Crystal record: Ru5Sn7 (I4mm)

The starting structure is a calculated one from the Alexandria database (agm002181347).

We optimised the atoms and lattice with plane-wave r2SCAN in our DFT code, keeping the symmetry. For comparison we relaxed it with PBEsol (our DFT code), the machine-learned potential MACE-MPA-0 and the hybrid HSE06 (our DFT code).

Computing times, on virtual CPUs of a shared AMD EPYC server
Method | k-points | One run
r2SCAN (our DFT code) | 6×6×6 | 2.4 min on 1 CPU
r2SCAN (VASP) | 6×6×6 | not given
PBEsol (our DFT code) | 6×6×6 | 92 s on 1 CPU
LAK (VASP) | 6×6×6 | not given
HSE06 (our DFT code) | 6×6×6 | 2.3 min on 12 CPUs
MACE-MPA-0 | n/a | under 1 s on 1 CPU
One run is the wall time to compute the 12-atom cell from scratch, at fixed geometry with those k-points, plus any analysis of its bands, orbitals and charges, which differs between methods.

HSE06 tends to make a metal's bands too wide and its moments too large, so a GGA is often nearer to measurement. The density of states is a broadened average over interpolated bands, and can be 20% or more from the value at the Fermi level itself. The k-mesh alone can make changes of about 3% in the density of states, so its trend here is hardly resolved. A review of the runs doubts the density of states, as the average over energy may be far from the value at the Fermi level itself, and can even change the other way.

Tetragonal, I4mm (No. 107), with a = 8.601 Å, c = 6.348 Å
Ru 2a (0, 0, 0.999), 8d (0, 0.240, 0.300)
Sn 2a (0, 0, 0.589), 4b (0, 1/2, 0.065), 8c (0.286, 0.286, 0.467)

Method | Formation energy (eV/atom) | Bulk modulus (GPa) | Density of states within 0.4 eV of E_F (states/eV per atom) | Shear modulus (GPa)
r2SCAN | −0.085 | n/a | 0.66 | n/a
PBEsol | −0.125 | 146 | 0.70 | 56
MACE-MPA-0 | −0.145 | 129 | n/a | 56
HSE06 | −0.173 | n/a | 0.51 | n/a

At 0 K, PBEsol finds no imaginary vibration at the zone centre.